Relaxed structures: KZrF5

One point defect at a time was put into KZrF5: Zr vacancy; O interstitial. The perfect cell has 28 atoms. Its lattice was held, and the atoms relaxed.

KZrF5 (Immm), relaxed in r2SCAN+D3(BJ)-ATM:
{"group": "Immm", "cell": {"a": 4.184, "b": 7.363, "c": 9.084}, "sites": [["F", "2d", 0, 0.5, 0], ["F", "4h", 0, 0.2708, 0.5], ["F", "4i", 0, 0, 0.283], ["K", "2a", 0, 0, 0], ["Zr", "2c", 0, 0, 0.5]]}

A neutral O interstitial in KZrF5 (Immm), 28-atom cell, relaxed in HSE06:
29
Lattice="-8.3679 0 0 4.1839 7.5508 0 4.1839 0 -9.1493" pbc="T T T"
F 2.331 5.748 -9.139
K 0.266 7.545 -9.111
F 2.115 3.72 -7.216
F -2.079 3.791 -7.217
F -0.996 0.05 -6.667
F -4.051 0.014 -6.473
O 0.455 0.04 -6.543
F -0.276 1.988 -4.565
K 1.877 3.745 -4.601
K -2.31 3.812 -4.6
F -0.175 5.559 -4.57
F 3.906 5.578 -4.619
F 6.171 7.55 -4.556
Zr -4.313 0 -4.519
Zr -0.148 0.007 -4.535
F -4.36 1.992 -4.538
F -2.229 0.001 -4.28
F -0.153 7.53 -2.556
F 4.352 7.531 -2.615
F -2.085 3.788 -1.984
F 2.106 3.781 -1.985
F -1.832 1.772 -0.064
K 0.27 7.542 -0.085
F -6.038 1.789 -0.021
Zr -6.104 3.775 -0.027
F -4.026 3.758 -0.02
Zr -1.92 3.762 -0.026
F 0.158 3.779 -0.028
F 2.353 5.765 -0.037
